Relaxed structures: CaI2

Sheets with different numbers of (0001) layers were taken from layered CaI2, stacked as in the bulk. Each sheet stands free in vacuum, and its atoms and in-plane lattice relaxed.

CaI2 (R-3m), relaxed in HSE06+D3 (VASP):
{"group": "R-3m", "cell": {"a": 4.519, "c": 21.633}, "sites": [["Ca", "3a", 0, 0, 0], ["I", "6c", 0, 0, 0.2522]]}

CaI2 (R-3m), relaxed in rVV10 (our DFT code):
{"group": "R-3m", "cell": {"a": 4.484, "c": 20.824}, "sites": [["Ca", "3a", 0, 0, 0], ["I", "6c", 0, 0, 0.2473]]}

A sheet of CaI2 (R-3m), 1 layer, relaxed in HSE06+D3 (VASP):
3
Lattice="4.5174 0 0 -2.2587 3.9122 0 0 0 16.5837" pbc="T T F"
I 0 2.608 6.528
Ca 0 0 8.292
I 2.259 1.304 10.055

A sheet of CaI2 (R-3m), 1 layer, relaxed in rVV10 (our DFT code):
3
Lattice="4.4786 0 0 -2.2393 3.8786 0 0 0 16.5837" pbc="T T F"
I 0 2.586 6.494
Ca 0 0 8.292
I 2.239 1.293 10.09

A sheet of CaI2 (R-3m), 1 layer, relaxed in r2SCAN+D3(BJ) (our DFT code):
3
Lattice="4.481 0 0 -2.2405 3.8807 0 0 0 16.5837" pbc="T T F"
I 0 2.587 6.518
Ca 0 0 8.292
I 2.241 1.294 10.066

A sheet of CaI2 (R-3m), 2 layers, relaxed in HSE06+D3 (VASP):
6
Lattice="4.5227 0 0 -2.2613 3.9167 0 0 0 23.5258" pbc="T T F"
I 0 2.611 6.433
Ca 0 0 8.191
I 2.261 1.306 9.943
I 0 0 13.583
Ca 2.261 1.306 15.335
I 0 2.611 17.092

A sheet of CaI2 (R-3m), 2 layers, relaxed in rVV10 (our DFT code):
6
Lattice="4.4798 0 0 -2.2399 3.8796 0 0 0 23.5258" pbc="T T F"
I 0 2.586 6.481
Ca 0 0 8.278
I 2.24 1.293 10.074
I 0 0 13.451
Ca 2.24 1.293 15.248
I 0 2.586 17.045

A sheet of CaI2 (R-3m), 2 layers, relaxed in r2SCAN+D3(BJ) (our DFT code):
6
Lattice="4.4802 0 0 -2.2401 3.8799 0 0 0 23.5258" pbc="T T F"
I 0 2.587 6.473
Ca 0 0 8.245
I 2.24 1.293 10.012
I 0 0 13.514
Ca 2.24 1.293 15.281
I 0 2.587 17.053

A sheet of CaI2 (R-3m), 4 layers, relaxed in HSE06+D3 (VASP):
12
Lattice="4.5179 0 0 -2.2589 3.9126 0 0 0 37.41" pbc="T T F"
I 0 2.608 6.101
Ca 0 0 7.863
I 2.259 1.304 9.62
I 0 0 13.343
Ca 2.259 1.304 15.099
I 0 2.608 16.854
I 2.259 1.304 20.556
Ca 0 2.608 22.311
I 0 0 24.067
I 0 2.608 27.79
Ca 0 0 29.547
I 2.259 1.304 31.309

A sheet of CaI2 (R-3m), 4 layers, relaxed in rVV10 (our DFT code):
12
Lattice="4.4811 0 0 -2.2406 3.8808 0 0 0 37.41" pbc="T T F"
I 0 2.587 6.474
Ca 0 0 8.269
I 2.241 1.294 10.065
I 0 0 13.435
Ca 2.241 1.294 15.229
I 0 2.587 17.023
I 2.241 1.294 20.387
Ca 0 2.587 22.181
I 0 0 23.975
I 0 2.587 27.345
Ca 0 0 29.141
I 2.241 1.294 30.936

A sheet of CaI2 (R-3m), 4 layers, relaxed in r2SCAN+D3(BJ) (our DFT code):
12
Lattice="4.4813 0 0 -2.2406 3.8809 0 0 0 37.41" pbc="T T F"
I 0 2.587 6.445
Ca 0 0 8.216
I 2.241 1.294 9.982
I 0 0 13.453
Ca 2.241 1.294 15.216
I 0 2.587 16.978
I 2.241 1.294 20.432
Ca 0 2.587 22.194
I 0 0 23.957
I 0 2.587 27.428
Ca 0 0 29.194
I 2.241 1.294 30.965
